Fe2MnCoPd2Ni2 (Pmmm)

Fe2MnCoPd2Ni2 was derived from FeCoPdNi (Pmmm; itself made from Ni3Fe by substitution) by making a 1 + 1 superlattice of Co and Mn (001) planes ({001} on the underlying tetragonal axes).

How was it computed?
The geometry is from PBEsol (VASP, 500 eV cutoff) under symmetry constraints. Single-point runs followed with LAK (VASP). Values from the machine-learned potential MACE-MPA-0 follow a separate relaxation.

Computing times, on virtual CPUs of a shared Intel Xeon server
Method | k-points | One run
PBEsol (VASP) | 10×10×5 | 2.6 min on 8 CPUs
LAK (VASP) | 10×10×5 | 7 min on 16 CPUs
MACE-MPA-0 | n/a | under 1 s on 1 CPU
One run is the wall time to compute the 8-atom cell from scratch, at fixed geometry with those k-points, plus any analysis of its bands, orbitals and charges, which differs between methods.

The formation energy's elemental references include antiferromagnetic fcc Mn. Bulk Fe2MnCoPd2Ni2 (1 + 1 superlattice) was computed with parallel spins. At its relaxed geometry under PBEsol, one antiparallel start ends about 30 meV per magnetic atom higher, and no other order was tried.

Where are the atoms?
data_Fe2MnCoPd2Ni2
_symmetry_space_group_name_H-M 'Pmmm'
_symmetry_Int_Tables_number 47
_cell_length_a 3.609
_cell_length_b 3.621
_cell_length_c 7.363
_cell_angle_alpha 90
_cell_angle_beta 90
_cell_angle_gamma 90
loop_
_atom_site_label
_atom_site_fract_x
_atom_site_fract_y
_atom_site_fract_z
Fe1 0 0 0
Fe2 0 0 0.5
Mn1 0.5 0.5 0
Co1 0.5 0.5 0.5
Ni1 0.5 0 0.2553
Pd1 0 0.5 0.253

What does the calculation predict?
Formation energy (eV/atom): PBEsol gives 0.019, MACE-MPA-0 gives −0.016
Spin moment per atom (μB): PBEsol gives 1.53, LAK gives 1.72
Volume per atom (Å³): PBEsol gives 12.03, MACE-MPA-0 gives 12.82
Bulk modulus (GPa): MACE-MPA-0 gives 165

It has no band gap in PBEsol.

What is known of its stability?
At 0 K, MACE-MPA-0 finds no imaginary vibration in a supercell of 32 atoms.